Relaxed structures: FeCoB2

In FeCoB2, every Fe atom was replaced by Mn, Ni or Pt. Each began in the structure of FeCoB2, and the atoms and the lattice relaxed within its symmetry.

NiCoB2 (P21/m), relaxed in PBEsol (GPAW):
{"group": "P2_1/m", "cell": {"a": 3.884, "b": 2.967, "c": 5.37, "beta": 90.73}, "sites": [["B", "2e", 0.127, 0.25, 0.9695], ["B", "2e", 0.3824, 0.25, 0.4645], ["Co", "2e", 0.3782, 0.75, 0.1797], ["Ni", "2e", 0.1186, 0.75, 0.677]]}

PtCoB2 (P21/m), held on the lattice of FeCoB2, relaxed in PBEsol (GPAW):
{"group": "P2_1/m", "cell": {"a": 3.93, "b": 3.005, "c": 5.207, "beta": 90.7}, "sites": [["B", "2e", 0.1517, 0.25, 0.9714], ["B", "2e", 0.3969, 0.25, 0.4622], ["Co", "2e", 0.3792, 0.75, 0.1688], ["Pt", "2e", 0.1099, 0.75, 0.6901]]}
